Relaxed structures: Au4InBi

The amount of Pb in Au4InBi was varied, by putting it in place of one In atom in cells of 48 and 24 atoms. In each cell the atoms and the lattice relaxed.

Au4InBi (Cmcm), relaxed in PBEsol (doubtful: it relaxed to a cell whose proportions differ from the given one's by over 8%):
{"group": "Cmcm", "cell": {"a": 3.687, "b": 18.8, "c": 7.069}, "sites": [["Au", "4a", 0, 0, 0], ["Au", "4c", 0, 0.4367, 0.75], ["Au", "8f", 0, 0.157, 0.0509], ["Bi", "4c", 0, 0.4043, 0.25], ["In", "4c", 0, 0.2539, 0.75]]}

Au4InBi (Cmcm), relaxed in HISS:
{"group": "Cmcm", "cell": {"a": 3.835, "b": 19.086, "c": 6.885}, "sites": [["Au", "4a", 0, 0, 0], ["Au", "4c", 0, 0.4344, 0.75], ["Au", "8f", 0, 0.1574, 0.0453], ["Bi", "4c", 0, 0.4073, 0.25], ["In", "4c", 0, 0.2578, 0.75]]}

Au4InBi (Cmcm), relaxed in HSE06 (doubtful: it relaxed to a cell whose proportions differ from the given one's by over 8%):
{"group": "Cmcm", "cell": {"a": 3.678, "b": 19.18, "c": 7.152}, "sites": [["Au", "4a", 0, 0, 0], ["Au", "4c", 0, 0.4353, 0.75], ["Au", "8f", 0, 0.158, 0.0503], ["Bi", "4c", 0, 0.4067, 0.25], ["In", "4c", 0, 0.2531, 0.75]]}

Pb substituting for In in Au4InBi (Cmcm), 12.5% Pb, relaxed in r2SCAN:
48
Lattice="-7.7741 0.0016 6.958 -7.7741 0.0016 -6.958 5.8329 -9.4356 0" pbc="T T T"
Au -3.849 -8.274 -5.245
In -3.894 -4.863 -5.186
Bi -5.924 -1.839 -5.09
Au -5.848 -6.6 -3.887
Au -1.954 -6.443 -3.801
Au -1.988 -9.398 -3.392
Au 1.978 -9.382 -3.398
Au -7.948 -2.902 -3.147
Au -3.815 -2.897 -3.149
Bi -7.673 -7.681 -1.74
Bi -3.827 -7.584 -1.74
Bi 0.094 -7.575 -1.74
In -9.764 -4.613 -1.74
Pb -5.875 -4.574 -1.74
In -1.901 -4.533 -1.74
Au -5.84 -1.163 -1.74
Au -1.859 -1.182 -1.74
Au -9.856 -1.101 -1.74
Au -11.669 -2.975 -0.314
Au 0.055 -2.96 -0.315
Au -7.948 -2.902 -0.332
Au -3.815 -2.897 -0.33
Au -1.988 -9.398 -0.087
Au 1.978 -9.382 -0.081
Au -15.483 -0.014 0.023
Au -11.727 -0.059 0.115
Au -9.676 -6.488 0.349
Au 1.994 -6.453 0.301
Au -1.954 -6.443 0.322
Au -5.848 -6.6 0.408
Au -0.027 -8.29 1.631
Bi -5.924 -1.839 1.611
In -7.756 -4.871 1.732
In -3.894 -4.863 1.707
In 0.018 -4.872 1.747
Bi -9.786 -1.78 1.745
Bi -2.012 -1.781 1.734
Au -7.801 -8.288 1.848
Au -3.849 -8.274 1.766
Au -1.902 -6.49 3.13
Au -5.78 -6.451 3.178
Au -3.953 -0.061 3.364
Au -7.709 -0.015 3.456
Au -7.719 -2.959 3.794
Au -3.895 -2.976 3.793
Bi -3.741 -7.634 5.219
In -5.808 -4.555 5.219
Au -5.803 -1.204 5.219

Pb substituting for In in Au4InBi (Cmcm), 12.5% Pb, relaxed in PBEsol:
48
Lattice="-7.5244 0.0073 6.9683 -7.5244 0.0073 -6.9683 5.6525 -9.429 0" pbc="T T T"
Au -3.729 -8.246 -5.259
In -3.769 -4.809 -5.2
Bi -5.659 -1.823 -5.133
Au -5.661 -6.575 -3.899
Au -1.907 -6.458 -3.82
Au -1.918 -9.399 -3.411
Au 1.911 -9.396 -3.415
Au -7.66 -2.888 -3.14
Au -3.66 -2.89 -3.138
Bi -7.497 -7.645 -1.742
Bi -3.782 -7.614 -1.742
Bi 0.021 -7.596 -1.742
In -9.441 -4.628 -1.742
Pb -5.66 -4.602 -1.742
In -1.831 -4.596 -1.742
Au -5.654 -1.204 -1.742
Au -1.788 -1.164 -1.742
Au -9.523 -1.138 -1.742
Au -11.29 -2.946 -0.325
Au -7.66 -2.888 -0.344
Au -3.66 -2.89 -0.346
Au 0.047 -2.946 -0.333
Au -1.918 -9.399 -0.073
Au 1.911 -9.396 -0.069
Au -14.975 0.004 0.026
Au -11.34 -0.025 0.095
Au -1.907 -6.458 0.336
Au 1.915 -6.465 0.313
Au -5.661 -6.575 0.415
Au -9.37 -6.476 0.359
Au -0.019 -8.251 1.636
Bi -5.659 -1.823 1.649
In -7.51 -4.809 1.735
In -3.769 -4.809 1.716
In 0.015 -4.816 1.749
Bi -1.883 -1.775 1.724
Au -7.543 -8.244 1.848
Au -3.729 -8.246 1.775
Bi -9.407 -1.767 1.76
Au -1.846 -6.484 3.125
Au -5.61 -6.458 3.171
Au -3.816 -0.032 3.389
Au -7.451 -0.003 3.458
Au -3.766 -2.953 3.809
Au -7.478 -2.938 3.817
Bi -3.694 -7.613 5.226
In -5.624 -4.591 5.226
Au -5.608 -1.201 5.226

Pb substituting for In in Au4InBi (Cmcm), 12.5% Pb, relaxed in HISS:
48
Lattice="-7.6909 0.0183 6.9197 -7.6909 0.0183 -6.9197 5.7907 -9.5417 0" pbc="T T T"
Au -3.776 -8.282 -5.235
In -3.844 -4.898 -5.157
Bi -5.825 -1.788 -5.059
Au -5.779 -6.627 -3.87
Au -1.95 -6.503 -3.753
Au -1.966 -9.513 -3.362
Au 1.973 -9.5 -3.382
Au -7.868 -2.937 -3.139
Au -3.746 -2.939 -3.14
Bi -7.601 -7.777 -1.73
Bi -3.859 -7.738 -1.73
Bi 0.051 -7.725 -1.73
In -9.664 -4.649 -1.73
Pb -5.805 -4.607 -1.73
In -1.864 -4.583 -1.73
Au -5.778 -1.253 -1.73
Au -9.785 -1.161 -1.73
Au -1.817 -1.227 -1.73
Au -11.529 -2.988 -0.29
Au 0.065 -2.987 -0.307
Au -7.868 -2.937 -0.321
Au -3.746 -2.939 -0.32
Au -1.966 -9.513 -0.097
Au 1.973 -9.5 -0.078
Au -15.277 0.024 0.019
Au -11.609 -0.004 0.148
Au -9.539 -6.513 0.346
Au -1.95 -6.503 0.293
Au 1.988 -6.527 0.274
Au -5.779 -6.627 0.41
Au -0.026 -8.294 1.587
Bi -5.825 -1.788 1.599
In -7.655 -4.891 1.746
In -3.844 -4.898 1.698
In 0.036 -4.909 1.714
Bi -1.947 -1.724 1.707
Au -3.776 -8.282 1.775
Bi -9.638 -1.706 1.753
Au -7.717 -8.276 1.873
Au -1.848 -6.532 3.114
Au -5.703 -6.509 3.185
Au -3.918 -0.023 3.312
Au -7.586 0.006 3.441
Au -7.626 -2.969 3.767
Au -3.838 -3.007 3.75
Bi -3.706 -7.757 5.19
In -5.742 -4.587 5.19
Au -5.693 -1.258 5.19

Pb substituting for In in Au4InBi (Cmcm), 12.5% Pb, relaxed in HSE06:
48
Lattice="-7.5873 0.0167 7.0139 -7.5873 0.0167 -7.0139 5.711 -9.5802 0" pbc="T T T"
Au -3.738 -8.347 -5.302
In -3.797 -4.879 -5.225
Bi -5.732 -1.812 -5.152
Au -5.704 -6.662 -3.927
Au -1.922 -6.539 -3.829
Au -1.935 -9.549 -3.42
Au 1.943 -9.543 -3.429
Au -7.745 -2.936 -3.166
Au -3.685 -2.941 -3.165
Bi -7.525 -7.787 -1.753
Bi -3.803 -7.753 -1.753
Bi 0.051 -7.74 -1.753
In -9.523 -4.697 -1.753
Pb -5.713 -4.657 -1.753
In -1.838 -4.653 -1.753
Au -9.635 -1.152 -1.753
Au -5.701 -1.239 -1.753
Au -1.787 -1.202 -1.753
Au -11.378 -2.998 -0.315
Au 0.056 -3.001 -0.327
Au -7.745 -2.936 -0.341
Au -3.685 -2.941 -0.342
Au -1.935 -9.549 -0.087
Au 1.943 -9.543 -0.078
Au -15.079 0.019 0.029
Au -11.448 -0.005 0.122
Au 1.953 -6.558 0.303
Au -1.922 -6.539 0.322
Au -5.704 -6.662 0.42
Au -9.425 -6.55 0.362
Au -0.018 -8.353 1.619
Bi -5.732 -1.812 1.645
In -3.797 -4.879 1.718
Bi -1.918 -1.758 1.737
Au -3.738 -8.347 1.795
In -7.56 -4.874 1.755
In 0.027 -4.89 1.751
Bi -9.505 -1.741 1.77
Au -7.605 -8.337 1.888
Au -1.838 -6.567 3.145
Au -5.634 -6.541 3.204
Au -3.861 -0.022 3.385
Au -7.492 0.002 3.478
Au -7.531 -2.984 3.834
Au -3.791 -3.015 3.821
Bi -3.68 -7.767 5.26
In -5.667 -4.649 5.26
Au -5.632 -1.237 5.26

Pb substituting for In in Au4InBi (Cmcm), 25% Pb, relaxed in r2SCAN (doubtful: two programs disagree under PBEsol):
24
Lattice="7.6806 0.0142 0 3.8403 0.0071 -6.9952 1.9375 9.554 0" pbc="T T T"
Au 7.703 3.013 -6.679
Au 11.5 2.952 -6.584
Bi 11.523 7.751 -5.484
Au 5.77 1.152 -5.266
In 5.763 4.651 -5.262
Au 9.61 1.159 -5.227
In 9.603 4.658 -5.231
Bi 7.682 7.744 -5.008
Au 7.659 2.945 -3.909
Au 3.862 3.006 -3.814
Au 3.843 0.051 -3.465
Au 9.636 9.562 -3.49
Au 5.602 6.601 -3.196
Au 9.783 6.604 -3.182
Bi 1.876 1.806 -1.749
Bi 5.785 1.844 -1.749
In 3.859 4.859 -1.749
Pb 7.687 4.959 -1.749
Au 3.87 8.4 -1.749
Au 7.699 8.382 -1.749
Au 2.103 6.59 -0.316
Au 5.602 6.601 -0.302
Au 3.843 0.051 -0.033
Au 1.955 9.548 -0.007

Pb substituting for In in Au4InBi (Cmcm), 25% Pb, relaxed in PBEsol (doubtful: two programs disagree under PBEsol):
24
Lattice="7.5154 0.0067 0 3.7577 0.0034 -6.9743 1.8867 9.484 0" pbc="T T T"
Au 5.647 9.482 -6.971
Au 11.25 2.924 -6.576
Au 7.537 2.957 -6.638
Bi 11.271 7.683 -5.426
Au 5.639 1.173 -5.249
Au 9.397 1.177 -5.213
In 5.637 4.642 -5.246
In 9.395 4.646 -5.215
Bi 7.513 7.68 -5.035
Au 7.492 2.921 -3.885
Au 3.78 2.954 -3.824
Au 3.762 0.031 -3.468
Au 9.405 9.485 -3.49
Au 5.451 6.566 -3.169
Au 9.594 6.56 -3.16
Bi 1.853 1.825 -1.744
Bi 5.668 1.775 -1.744
In 3.775 4.769 -1.744
Pb 7.514 4.913 -1.744
Au 7.522 8.241 -1.744
Au 3.768 8.371 -1.744
Au 2.078 6.554 -0.327
Au 5.451 6.566 -0.318
Au 3.762 0.031 -0.019

Pb substituting for In in Au4InBi (Cmcm), 25% Pb, relaxed in HISS:
24
Lattice="7.602 0.0133 0 3.801 0.0067 -6.9685 1.9165 9.6229 0" pbc="T T T"
Au 5.723 9.624 -6.966
Au 7.636 3.039 -6.654
Au 11.373 2.99 -6.574
Bi 11.415 7.853 -5.431
Au 5.708 1.226 -5.251
Au 9.509 1.233 -5.202
In 5.706 4.699 -5.25
In 9.507 4.706 -5.203
Bi 7.614 7.846 -5.022
Au 7.572 2.983 -3.879
Au 3.835 3.033 -3.799
Au 3.807 0.038 -3.46
Au 9.524 9.631 -3.486
Au 5.545 6.639 -3.184
Au 9.686 6.642 -3.17
Bi 1.851 1.781 -1.742
Bi 5.712 1.79 -1.742
In 3.825 4.879 -1.742
Pb 7.607 4.981 -1.742
Au 7.617 8.347 -1.742
Au 3.822 8.442 -1.742
Au 2.084 6.628 -0.314
Au 5.545 6.639 -0.3
Au 3.807 0.038 -0.024

Pb substituting for In in Au4InBi (Cmcm), 25% Pb, relaxed in HSE06:
24
Lattice="7.6004 0.0114 0 3.8002 0.0057 -6.9971 1.9137 9.6403 0" pbc="T T T"
Au 5.722 9.641 -6.994
Au 7.629 3.031 -6.676
Au 11.374 2.985 -6.598
Bi 11.406 7.854 -5.449
Au 5.706 1.213 -5.267
In 5.703 4.715 -5.268
Au 9.506 1.218 -5.228
In 9.503 4.721 -5.228
Bi 7.606 7.848 -5.047
Au 7.574 2.98 -3.898
Au 3.828 3.025 -3.819
Au 3.804 0.037 -3.475
Au 9.522 9.647 -3.501
Au 5.536 6.659 -3.191
Au 9.687 6.661 -3.179
Bi 1.861 1.803 -1.749
Bi 5.723 1.793 -1.749
In 3.821 4.874 -1.749
Pb 7.603 4.986 -1.749
Au 7.614 8.376 -1.749
Au 3.817 8.472 -1.749
Au 2.086 6.649 -0.319
Au 5.536 6.659 -0.307
Au 3.804 0.037 -0.024
